Relaxed structures: Nb2RhAl3

One point defect at a time was put into Nb2RhAl3: Rh-on-Al antisite; Nb vacancy; Nb-on-Rh antisite. The perfect cell has 36 atoms. Its lattice was held, and the atoms relaxed.

Nb2RhAl3 (P63/mmc), relaxed in r2SCAN+SOC:
{"group": "P6_3/mmc", "cell": {"a": 5.201, "c": 7.893}, "sites": [["Al", "6h", 0.1695, 0.3389, 0.25], ["Nb", "4f", "1/3", "2/3", 0.5722], ["Rh", "2a", 0, 0, 0]]}

A neutral Rh-on-Al antisite in Nb2RhAl3 (P63/mmc), 36-atom cell, relaxed in r2SCAN:
{"group": "C2", "cell": {"a": 15.608, "b": 9.011, "c": 9.449, "beta": 123.41}, "sites": [["Al", "2a", 0, 0.9129, 0], ["Al", "4c", 0.0813, 0.9947, 0.4999], ["Al", "4c", 0.0827, 0.6677, 0.0016], ["Al", "4c", 0.0836, 0.5062, 0.4997], ["Al", "4c", 0.0845, 0.1681, 0.0007], ["Al", "4c", 0.1646, 0.2536, 0.4982], ["Al", "4c", 0.1687, 0.4125, 0.0048], ["Al", "4c", 0.2479, 0.1676, 0.9981], ["Al", "4c", 0.2487, 0.4984, 0.5005], ["Nb", "4c", 0.0588, 0.4166, 0.1792], ["Nb", "4c", 0.0594, 0.2521, 0.6776], ["Nb", "4c", 0.106, 0.9159, 0.82], ["Nb", "4c", 0.107, 0.7492, 0.3209], ["Nb", "4c", 0.2255, 0.7497, 0.6789], ["Nb", "4c", 0.2273, 0.9165, 0.1804], ["Rh", "2b", 0, 0.7622, 0.5], ["Rh", "4c", 0.0827, 0.081, 0.2501], ["Rh", "4c", 0.0861, 0.5797, 0.7578], ["Rh", "4c", 0.249, 0.0827, 0.748]]}

A neutral Rh-on-Al antisite in Nb2RhAl3 (P63/mmc), 36-atom cell, relaxed in PBEsol:
{"group": "C2", "cell": {"a": 15.569, "b": 8.989, "c": 9.388, "beta": 123.56}, "sites": [["Al", "2b", 0, 0.7459, 0.5], ["Al", "4c", 0.081, 0.8276, 0.9999], ["Al", "4c", 0.0826, 0.5013, 0.5021], ["Al", "4c", 0.0838, 0.3395, 0.9997], ["Al", "4c", 0.0847, 0.0016, 0.5007], ["Al", "4c", 0.1647, 0.0874, 0.9982], ["Al", "4c", 0.1687, 0.2455, 0.5048], ["Al", "4c", 0.2475, 0.0011, 0.4978], ["Al", "4c", 0.2485, 0.3316, 0.0005], ["Nb", "4c", 0.0585, 0.2499, 0.6783], ["Nb", "4c", 0.0592, 0.0855, 0.1772], ["Nb", "4c", 0.1064, 0.749, 0.321], ["Nb", "4c", 0.1065, 0.5826, 0.8211], ["Nb", "4c", 0.2251, 0.5829, 0.1787], ["Nb", "4c", 0.2271, 0.7499, 0.6797], ["Rh", "2a", 0, 0.5954, 0], ["Rh", "4c", 0.0828, 0.9146, 0.7502], ["Rh", "4c", 0.086, 0.4132, 0.2575], ["Rh", "4c", 0.2489, 0.9163, 0.2477]]}

A neutral Rh-on-Al antisite in Nb2RhAl3 (P63/mmc), 36-atom cell, relaxed in r2SCAN+SOC:
{"group": "C2", "cell": {"a": 15.603, "b": 9.009, "c": 9.452, "beta": 123.38}, "sites": [["Al", "2b", 0, 0.7463, 0.5], ["Al", "4c", 0.0813, 0.828, 0.9999], ["Al", "4c", 0.0827, 0.5011, 0.5016], ["Al", "4c", 0.0836, 0.3396, 0.9997], ["Al", "4c", 0.0845, 0.0014, 0.5007], ["Al", "4c", 0.1646, 0.0869, 0.9982], ["Al", "4c", 0.1686, 0.2459, 0.5048], ["Al", "4c", 0.2479, 0.0009, 0.4981], ["Al", "4c", 0.2487, 0.3318, 0.0005], ["Nb", "4c", 0.0588, 0.25, 0.6792], ["Nb", "4c", 0.0594, 0.0854, 0.1776], ["Nb", "4c", 0.106, 0.7492, 0.3198], ["Nb", "4c", 0.1069, 0.5826, 0.8209], ["Nb", "4c", 0.2256, 0.583, 0.179], ["Nb", "4c", 0.2274, 0.7499, 0.6805], ["Rh", "2a", 0, 0.5955, 0], ["Rh", "4c", 0.0827, 0.9143, 0.7501], ["Rh", "4c", 0.0861, 0.413, 0.2577], ["Rh", "4c", 0.249, 0.9161, 0.248]]}

A neutral Nb vacancy in Nb2RhAl3 (P63/mmc), 36-atom cell, relaxed in r2SCAN:
{"group": "R3", "cell": {"a": 9.011, "c": 23.665}, "sites": [["Al", "9b", 0.0003, 0.4976, 0.0834], ["Al", "9b", 0.0015, 0.838, 0.2503], ["Al", "9b", 0.0054, 0.4999, 0.4163], ["Al", "9b", 0.164, 0.1633, 0.5828], ["Al", "9b", 0.1661, 0.3386, 0.0826], ["Al", "9b", 0.1667, 0.1657, 0.9154], ["Nb", "3a", 0, 0, 0.1455], ["Nb", "3a", 0, 0, 0.3586], ["Nb", "3a", 0, 0, 0.4767], ["Nb", "3a", 0, 0, 0.6919], ["Nb", "3a", 0, 0, 0.8102], ["Nb", "9b", 0.0031, 0.3362, 0.6437], ["Nb", "9b", 0.0035, 0.3364, 0.8579], ["Rh", "9b", 0.0008, 0.6698, 0.1658], ["Rh", "9b", 0.0017, 0.6679, 0.6661]]}

A neutral Nb vacancy in Nb2RhAl3 (P63/mmc), 36-atom cell, relaxed in PBEsol:
{"group": "R3", "cell": {"a": 8.989, "c": 23.468}, "sites": [["Al", "9b", 0.0002, 0.4971, 0.7502], ["Al", "9b", 0.0011, 0.8382, 0.9169], ["Al", "9b", 0.0042, 0.4989, 0.0828], ["Al", "9b", 0.1634, 0.1631, 0.2493], ["Al", "9b", 0.1654, 0.3374, 0.7492], ["Al", "9b", 0.166, 0.1652, 0.5825], ["Nb", "3a", 0, 0, 0.0253], ["Nb", "3a", 0, 0, 0.1431], ["Nb", "3a", 0, 0, 0.3586], ["Nb", "3a", 0, 0, 0.4769], ["Nb", "3a", 0, 0, 0.8121], ["Nb", "9b", 0.0015, 0.3346, 0.3099], ["Nb", "9b", 0.0031, 0.3361, 0.5248], ["Rh", "9b", 0.0001, 0.6677, 0.3328], ["Rh", "9b", 0.0003, 0.6696, 0.8325]]}

A neutral Nb vacancy in Nb2RhAl3 (P63/mmc), 36-atom cell, relaxed in r2SCAN+SOC:
{"group": "R3", "cell": {"a": 9.009, "c": 23.678}, "sites": [["Al", "9b", 0.0003, 0.4976, 0.75], ["Al", "9b", 0.0015, 0.838, 0.917], ["Al", "9b", 0.0054, 0.4999, 0.083], ["Al", "9b", 0.164, 0.1633, 0.2494], ["Al", "9b", 0.1662, 0.3386, 0.7492], ["Al", "9b", 0.1666, 0.1657, 0.5821], ["Nb", "3a", 0, 0, 0.0252], ["Nb", "3a", 0, 0, 0.1433], ["Nb", "3a", 0, 0, 0.3585], ["Nb", "3a", 0, 0, 0.4769], ["Nb", "3a", 0, 0, 0.8122], ["Nb", "9b", 0.0031, 0.3362, 0.3103], ["Nb", "9b", 0.0035, 0.3363, 0.5245], ["Rh", "9b", 0.0008, 0.6699, 0.8325], ["Rh", "9b", 0.0017, 0.6679, 0.3328]]}

A neutral Nb-on-Rh antisite in Nb2RhAl3 (P63/mmc), 36-atom cell, relaxed in r2SCAN:
{"group": "R-3", "cell": {"a": 9.011, "c": 23.665}, "sites": [["Al", "18f", 0.0003, 0.1738, 0.9116], ["Al", "18f", 0.002, 0.8325, 0.4166], ["Al", "18f", 0.0024, 0.1703, 0.2505], ["Nb", "3a", 0, 0, 0], ["Nb", "18f", 0.0001, 0.6714, 0.9764], ["Nb", "18f", 0.001, 0.6691, 0.5232], ["Rh", "3b", 0, 0, 0.5], ["Rh", "6c", 0, 0, 0.1686], ["Rh", "6c", 0, 0, 0.3333]]}

A neutral Nb-on-Rh antisite in Nb2RhAl3 (P63/mmc), 36-atom cell, relaxed in PBEsol:
{"group": "R-3", "cell": {"a": 8.989, "c": 23.468}, "sites": [["Al", "18f", 0.0003, 0.1742, 0.9118], ["Al", "18f", 0.0022, 0.8322, 0.4166], ["Al", "18f", 0.0025, 0.1707, 0.2504], ["Nb", "3a", 0, 0, 0], ["Nb", "18f", 0, 0.3291, 0.0238], ["Nb", "18f", 0.0013, 0.6654, 0.1902], ["Rh", "3b", 0, 0, 0.5], ["Rh", "6c", 0, 0, 0.1684], ["Rh", "6c", 0, 0, 0.3333]]}

A neutral Nb-on-Rh antisite in Nb2RhAl3 (P63/mmc), 36-atom cell, relaxed in r2SCAN+SOC:
{"group": "R-3", "cell": {"a": 9.009, "c": 23.678}, "sites": [["Al", "18f", 0.0003, 0.1737, 0.9116], ["Al", "18f", 0.002, 0.8325, 0.4166], ["Al", "18f", 0.0023, 0.1702, 0.2505], ["Nb", "3a", 0, 0, 0], ["Nb", "18f", 0.0001, 0.6713, 0.9764], ["Nb", "18f", 0.0009, 0.6691, 0.5232], ["Rh", "3b", 0, 0, 0.5], ["Rh", "6c", 0, 0, 0.1686], ["Rh", "6c", 0, 0, 0.3333]]}
